Relaxed structures: Zr3Co3Zn2Hg

Biaxial strain was applied to Zr3Co3Zn2Hg in the (001) plane. Positive strain is tensile. Indices refer to the conventional cell of the ordered crystal (Amm2). On the hexagonal axes of the simpler crystal in which Hg and Zn aren't told apart, (001) is of the type {11-20}. The atoms and the rest of the lattice relaxed, so that the only stress is the imposed one.

Zr3Co3Zn2Hg (Amm2), spin-polarized, relaxed in PBEsol:
{"group": "Amm2", "cell": {"a": 6.64, "b": 11.984, "c": 7.012}, "sites": [["Co", "4c", 0.2124, 0, 0.0137], ["Co", "4d", 0, 0.1678, 0.5011], ["Co", "4e", 0.5, 0.1623, 0.4926], ["Hg", "4e", 0.5, 0.1272, 0.8718], ["Zn", "2a", 0, 0, 0.2816], ["Zn", "2b", 0.5, 0, 0.2542], ["Zn", "4d", 0, 0.1354, 0.8575], ["Zr", "4c", 0.2484, 0, 0.5886], ["Zr", "8f", 0.2433, 0.1955, 0.2035]]}

Zr3Co3Zn2Hg (Amm2), spin-polarized, relaxed in r2SCAN (doubtful):
{"group": "Amm2", "cell": {"a": 6.593, "b": 12.333, "c": 7.151}, "sites": [["Co", "4c", 0.3147, 0, 0.9939], ["Co", "4d", 0, 0.1633, 0.5053], ["Co", "4e", 0.5, 0.1671, 0.4996], ["Hg", "4d", 0, 0.1258, 0.1247], ["Zn", "2a", 0, 0, 0.7493], ["Zn", "2b", 0.5, 0, 0.7103], ["Zn", "4e", 0.5, 0.1429, 0.1458], ["Zr", "4c", 0.2511, 0, 0.4077], ["Zr", "8f", 0.2548, 0.197, 0.7965]]}

Zr3Co3Zn2Hg (Amm2), -1.5% biaxial strain in the (001) plane, spin-polarized, relaxed in PBEsol:
{"group": "Amm2", "cell": {"a": 6.54, "b": 11.803, "c": 7.152}, "sites": [["Co", "4c", 0.2103, 0, 0.0198], ["Co", "4d", 0, 0.1688, 0.5015], ["Co", "4e", 0.5, 0.1628, 0.4938], ["Hg", "4e", 0.5, 0.1261, 0.8703], ["Zn", "2a", 0, 0, 0.2856], ["Zn", "2b", 0.5, 0, 0.2577], ["Zn", "4d", 0, 0.134, 0.8541], ["Zr", "4c", 0.2491, 0, 0.5875], ["Zr", "8f", 0.244, 0.1957, 0.2007]]}

Zr3Co3Zn2Hg (Amm2), -1.5% biaxial strain in the (001) plane, spin-polarized, relaxed in r2SCAN (doubtful):
{"group": "Amm2", "cell": {"a": 6.494, "b": 12.147, "c": 7.26}, "sites": [["Co", "4c", 0.3137, 0, 0.9898], ["Co", "4d", 0, 0.1637, 0.5053], ["Co", "4e", 0.5, 0.1677, 0.4992], ["Hg", "4d", 0, 0.1254, 0.1263], ["Zn", "2a", 0, 0, 0.7448], ["Zn", "2b", 0.5, 0, 0.7091], ["Zn", "4e", 0.5, 0.1417, 0.1481], ["Zr", "4c", 0.2513, 0, 0.4077], ["Zr", "8f", 0.2545, 0.1967, 0.7984]]}

Zr3Co3Zn2Hg (Amm2), -3% biaxial strain in the (001) plane, spin-polarized, relaxed in PBEsol:
{"group": "Amm2", "cell": {"a": 6.44, "b": 11.623, "c": 7.301}, "sites": [["Co", "4c", 0.2912, 0, 0.9749], ["Co", "4d", 0, 0.1634, 0.5051], ["Co", "4e", 0.5, 0.1699, 0.4982], ["Hg", "4d", 0, 0.1252, 0.1311], ["Zn", "2a", 0, 0, 0.7379], ["Zn", "2b", 0.5, 0, 0.711], ["Zn", "4e", 0.5, 0.1322, 0.1489], ["Zr", "4c", 0.2505, 0, 0.4132], ["Zr", "8f", 0.2553, 0.1957, 0.8021]]}

Zr3Co3Zn2Hg (Amm2), -3% biaxial strain in the (001) plane, spin-polarized, relaxed in r2SCAN (doubtful):
{"group": "Amm2", "cell": {"a": 6.395, "b": 11.962, "c": 7.384}, "sites": [["Co", "4c", 0.3126, 0, 0.9851], ["Co", "4d", 0, 0.1642, 0.5052], ["Co", "4e", 0.5, 0.1687, 0.499], ["Hg", "4d", 0, 0.125, 0.128], ["Zn", "2a", 0, 0, 0.7393], ["Zn", "2b", 0.5, 0, 0.7074], ["Zn", "4e", 0.5, 0.14, 0.1504], ["Zr", "4c", 0.2511, 0, 0.408], ["Zr", "8f", 0.2542, 0.1964, 0.8005]]}

Zr3Co3Zn2Hg (Amm2), -4.5% biaxial strain in the (001) plane, spin-polarized, relaxed in PBEsol:
{"group": "Amm2", "cell": {"a": 6.341, "b": 11.443, "c": 7.469}, "sites": [["Co", "4c", 0.2085, 0, 0.0298], ["Co", "4d", 0, 0.1711, 0.5023], ["Co", "4e", 0.5, 0.1639, 0.4964], ["Hg", "4e", 0.5, 0.1248, 0.8673], ["Zn", "2a", 0, 0, 0.2919], ["Zn", "2b", 0.5, 0, 0.2676], ["Zn", "4d", 0, 0.1304, 0.8489], ["Zr", "4c", 0.2494, 0, 0.5865], ["Zr", "8f", 0.2453, 0.1958, 0.1945]]}

Zr3Co3Zn2Hg (Amm2), -4.5% biaxial strain in the (001) plane, spin-polarized, relaxed in r2SCAN (doubtful):
{"group": "Amm2", "cell": {"a": 6.296, "b": 11.777, "c": 7.53}, "sites": [["Co", "4c", 0.1878, 0, 0.0192], ["Co", "4d", 0, 0.1696, 0.5016], ["Co", "4e", 0.5, 0.165, 0.4951], ["Hg", "4e", 0.5, 0.1246, 0.87], ["Zn", "2a", 0, 0, 0.295], ["Zn", "2b", 0.5, 0, 0.2683], ["Zn", "4d", 0, 0.1385, 0.8472], ["Zr", "4c", 0.2489, 0, 0.5923], ["Zr", "8f", 0.2463, 0.196, 0.1964]]}

Zr3Co3Zn2Hg (Amm2), -4.5% biaxial strain in the (001) plane, other dimensions held, spin-polarized, relaxed in PBEsol:
{"group": "Amm2", "cell": {"a": 6.341, "b": 11.443, "c": 7.013}, "sites": [["Co", "4c", 0.2091, 0, 0.02], ["Co", "4d", 0, 0.1696, 0.5014], ["Co", "4e", 0.5, 0.163, 0.4945], ["Hg", "4e", 0.5, 0.1259, 0.8702], ["Zn", "2a", 0, 0, 0.2877], ["Zn", "2b", 0.5, 0, 0.2588], ["Zn", "4d", 0, 0.134, 0.8525], ["Zr", "4c", 0.2483, 0, 0.5901], ["Zr", "8f", 0.2442, 0.1956, 0.1989]]}

Zr3Co3Zn2Hg (Amm2), -4.5% biaxial strain in the (001) plane, other dimensions held, spin-polarized, relaxed in r2SCAN (doubtful):
{"group": "Amm2", "cell": {"a": 6.296, "b": 11.777, "c": 7.152}, "sites": [["Co", "4c", 0.1886, 0, 0.0132], ["Co", "4d", 0, 0.1685, 0.501], ["Co", "4e", 0.5, 0.1639, 0.495], ["Hg", "4e", 0.5, 0.1251, 0.8728], ["Zn", "2a", 0, 0, 0.2927], ["Zn", "2b", 0.5, 0, 0.2568], ["Zn", "4d", 0, 0.1407, 0.8501], ["Zr", "4c", 0.2486, 0, 0.5935], ["Zr", "8f", 0.2454, 0.1957, 0.1998]]}
